Crystal record: BiRuAl2O6 (R3)

This crystal was built from BiRuFe2O6 (R3; itself made from BiFeO3 by substitution) by replacing Fe by Al.

We optimised the atoms and lattice with plane-wave PBEsol in VASP, keeping the symmetry. For comparison we relaxed it with the machine-learned potential PET-OMat-S.

Computing times, on virtual CPUs of a shared server
Method | k-points | One run
PBEsol (VASP) | 7×7×7 | 3.3 min on 2 CPUs
PET-OMat-S | n/a | under 1 s on 1 CPU
One run is the wall time to compute the 10-atom cell from scratch, at fixed geometry with those k-points, plus any analysis of its bands, orbitals and charges, which differs between methods.

The density of states is a broadened average over interpolated bands, and can be 20% or more from the value at the Fermi level itself. PBEsol often misses the gap of magnetic compounds like this one. The spins were started parallel, and another order may lie lower.

The crystal is trigonal (R3). Its primitive cell in POSCAR format:
BiRuAl2O6
1.0
0 2.9984 -4.4707
2.5966 -1.4992 -4.4707
-2.5966 -1.4992 -4.4707
O Al Ru Bi
6 2 1 1
Direct
0.0235 0.8938 0.4369
0.8938 0.4369 0.0235
0.4369 0.0235 0.8938
0.5736 0.9467 0.345
0.9467 0.345 0.5736
0.345 0.5736 0.9467
0.2226 0.2226 0.2226
0.7089 0.7089 0.7089
0.0172 0.0172 0.0172
0.4859 0.4859 0.4859

At 0 K, PET-OMat-S finds no imaginary vibration in a supercell of 80 atoms.

Formation energy (eV/atom): PBEsol gives −1.946
Spin moment per atom (μB): PBEsol gives 0.10
Volume per atom (Å³): PBEsol gives 10.44, PET-OMat-S gives 10.77
Bulk modulus (GPa): PET-OMat-S gives 164
Density of states at E_F (states/eV per atom): PBEsol gives 0.43

It has no band gap in PBEsol, and the states at the Fermi level are mainly Ru d.